Ir3AgCu2 (P3m1)

This crystal was modelled from Co3AgCu2 (P3m1; itself made from Cu by substitution) by replacing Co by Ir.

The geometry is from r2SCAN (VASP, 500 eV cutoff) under symmetry constraints. Values from the machine-learned potential MACE-MPA-0 follow a separate relaxation.

Computing times, on virtual CPUs of a shared Intel Xeon server
Method | k-points | One run
r2SCAN (VASP) | 15×15×3 | not given
r2SCAN (GPAW) | 15×15×3 | 1.8 min on 8 CPUs
mBEEF (VASP) | 15×15×3 | not given
r2SCAN+rVV10 (VASP) | 15×15×3 | not given
MACE-MPA-0 | n/a | under 1 s on 1 CPU
One run is the wall time to compute the 6-atom cell from scratch, at fixed geometry with those k-points, plus any analysis of its bands, orbitals and charges, which differs between methods.

The density of states is a broadened average over interpolated bands, and can be 20% or more from the value at the Fermi level itself.

The crystal is trigonal, P3m1 (No. 156), with a = 2.704 Å, c = 13.241 Å. Its sites are Ir 1b (1/3, 2/3, 0.1814), 1c (2/3, 1/3, 0.3457), 1c (2/3, 1/3, 0.8137); Cu 1a (0, 0, 0.5069), 1b (1/3, 2/3, 0.6550); Ag 1a (0, 0, 0.9974).

Formation energy (eV/atom): r2SCAN gives 0.161, MACE-MPA-0 gives 0.166
Volume per atom (Å³): r2SCAN gives 13.97, MACE-MPA-0 gives 14.26
Bulk modulus (GPa): MACE-MPA-0 gives 210
Density of states at E_F (states/eV per atom): r2SCAN gives 0.80

It has no band gap in r2SCAN, and the states at the Fermi level are mainly Ir d.

At 0 K, MACE-MPA-0 finds no imaginary vibration at the zone centre. In r2SCAN it is unstable against its elements.